Computed properties of Sc6IrCo (I4/mmm)

Sc6IrCo was derived from Ti6IrCo (I4/mmm) by replacing Ti by V, then replacing V by Sc.

Method
PBEsol: plane-wave DFT (VASP), gave the structure
PET-OMat-S: machine-learned potential, relaxed for itself
r2SCAN: meta-GGA DFT (VASP), at the PBEsol geometry

Computing times, on virtual CPUs of a shared AMD EPYC server
Method | k-points | One run
PBEsol (VASP) | 8×8×8 | not given
r2SCAN (VASP) | 8×8×8 | not given
PET-OMat-S | n/a | under 1 s on 1 CPU
PBEsol+DMFT (w2dynamics) | 8×8×8 | 8.9 min on 8 CPUs
One run is the wall time to compute the 8-atom cell from scratch, at fixed geometry with those k-points, plus any analysis of its bands, orbitals and charges, which differs between methods. DMFT's k-points and times are for primitive cells, which can have fewer atoms, and one run covers its bands and all the iterations of its loop.

The cell's proportions changed by 25% as it relaxed. The density of states is a broadened average over interpolated bands, and can be 20% or more from the value at the Fermi level itself. The spins were started parallel, and another order may lie lower.

Properties
Property | PBEsol | PET-OMat-S | r2SCAN
Formation energy (eV/atom) | −0.309 | −0.324 | n/a
Spin moment per atom (μB) | 0.23 | n/a | 0.07
Volume per atom (Å³) | 19.97 | 20.76 | n/a
Bulk modulus (GPa) | n/a | 69 | n/a
Density of states at E_F (states/eV per atom) | 1.36 | n/a | 1.17

It has no band gap in PBEsol, and the states at the Fermi level are mainly Sc d. Dynamical mean-field theory (PBEsol+DMFT in w2dynamics; U = 7.3 eV and J = 0.88 eV on Co d) describes the paramagnet at 600 K. Such results depend on U and J. The paramagnet is a Fermi liquid. It has a mass enhancement of 1.2 and no large unscreened d moment.

Stability
At 0 K, PET-OMat-S finds no imaginary vibration in a supercell of 64 atoms.

Structure
data_Sc6IrCo
_symmetry_space_group_name_H-M 'I4/mmm'
_symmetry_Int_Tables_number 139
_cell_length_a 4.475
_cell_length_b 4.475
_cell_length_c 15.955
_cell_angle_alpha 90
_cell_angle_beta 90
_cell_angle_gamma 90
loop_
_atom_site_label
_atom_site_fract_x
_atom_site_fract_y
_atom_site_fract_z
Sc1 0 0 0.2494
Sc2 0 0.5 0.0968
Co1 0 0 0
Ir1 0 0 0.5